Relaxed structures: Ta5WMo6

One point defect at a time was put into Ta5WMo6: Mo vacancy (next to 7 Ta and 1 W); O interstitial. The perfect cell has 24 atoms. Its lattice was held, and the atoms relaxed.

A neutral Mo vacancy (next to 7 Ta and 1 W) in Ta5WMo6 (Immm), 24-atom cell, relaxed in r2SCAN:
23
Lattice="-2.2656 -3.2051 6.8043 2.2656 3.2051 6.8043 -4.5311 6.4102 0" pbc="T T T"
Ta -0.007 0.04 0.04
Ta -2.213 3.18 2.267
Mo -4.528 4.784 2.25
Ta -0.003 0.03 4.503
Ta -4.539 3.213 4.535
Ta 0.011 3.179 4.522
Mo -2.266 4.817 4.549
Mo -2.272 1.591 4.562
W -2.256 -0.006 6.802
Mo -4.539 1.587 6.815
Mo 0.007 1.586 6.805
Ta -2.261 3.203 6.813
Mo -4.542 4.835 6.802
Mo 0.01 4.832 6.806
W -2.271 6.416 6.812
Mo -2.268 1.584 9.046
Mo -2.265 4.817 9.05
Ta -0.054 -0.024 9.068
Ta -4.567 3.215 9.073
Ta 0.037 3.211 9.072
Ta -2.265 3.196 11.336
Mo -0.001 1.61 11.355
Mo -4.524 4.801 11.364

A neutral Mo vacancy (next to 7 Ta and 1 W) in Ta5WMo6 (Immm), 24-atom cell, relaxed in PBEsol:
23
Lattice="-2.2518 -3.1851 6.7636 2.2518 3.1851 6.7636 -4.5036 6.3702 0" pbc="T T T"
Ta -0.007 0.038 0.038
Mo -4.501 4.754 2.238
Ta -2.201 3.161 2.252
Ta -0.003 0.028 4.479
Mo -2.258 1.58 4.534
Ta -4.511 3.192 4.508
Ta 0.011 3.16 4.494
Mo -2.252 4.785 4.518
W -2.243 -0.006 6.762
Mo -4.511 1.578 6.776
Mo 0.007 1.577 6.765
Ta -2.248 3.183 6.772
Mo -4.513 4.803 6.76
Mo 0.01 4.798 6.764
W -2.257 6.375 6.77
Ta -0.052 -0.022 9.013
Mo -2.253 1.577 8.995
Ta -4.539 3.196 9.019
Ta 0.036 3.191 9.018
Mo -2.251 4.786 8.998
Mo -0.001 1.599 11.287
Ta -2.251 3.177 11.27
Mo -4.498 4.773 11.296

A neutral O interstitial in Ta5WMo6 (Immm), 24-atom cell, relaxed in r2SCAN:
25
Lattice="-2.2656 -3.2051 6.8043 2.2656 3.2051 6.8043 -4.5311 6.4102 0" pbc="T T T"
Mo -4.529 4.868 2.228
Mo 0.009 1.711 2.291
Ta -2.267 3.256 2.274
Ta 0.002 0.058 4.534
Ta -4.531 3.274 4.532
Ta 0.001 3.282 4.527
Mo -2.275 4.843 4.523
Mo -2.267 1.654 4.565
Ta -2.266 -2.799 6.804
W -2.267 0.128 6.804
Mo -4.56 1.652 6.804
Mo 0.03 1.65 6.804
Ta -2.263 3.202 6.804
Mo -4.517 4.89 6.804
Mo -0.014 4.891 6.804
W -2.267 6.139 6.804
O -2.266 8.073 6.804
Mo -2.267 1.654 9.044
Ta 0.002 0.058 9.074
Ta -4.531 3.274 9.076
Ta 0.001 3.282 9.081
Mo -2.275 4.843 9.086
Mo 0.009 1.711 11.317
Ta -2.267 3.256 11.335
Mo -4.529 4.868 11.381

A neutral O interstitial in Ta5WMo6 (Immm), 24-atom cell, relaxed in PBEsol:
25
Lattice="-2.2518 -3.1851 6.7636 2.2518 3.1851 6.7636 -4.5036 6.3702 0" pbc="T T T"
Mo -4.502 4.838 2.216
Mo 0.009 1.701 2.282
Ta -2.254 3.235 2.258
Ta 0.002 0.058 4.509
Mo -2.253 1.645 4.534
Ta -4.505 3.253 4.505
Ta 0.001 3.262 4.501
Mo -2.262 4.81 4.491
Ta -2.251 -2.778 6.764
W -2.253 0.128 6.764
Mo -4.534 1.643 6.764
Mo 0.031 1.641 6.764
Ta -2.25 3.181 6.764
Mo -4.49 4.858 6.764
Mo -0.013 4.858 6.764
W -2.254 6.099 6.764
O -2.252 8.022 6.764
Ta 0.002 0.058 9.018
Mo -2.253 1.645 8.993
Ta -4.505 3.253 9.022
Ta 0.001 3.262 9.026
Mo -2.262 4.81 9.036
Mo 0.009 1.701 11.245
Ta -2.254 3.235 11.269
Mo -4.502 4.838 11.312
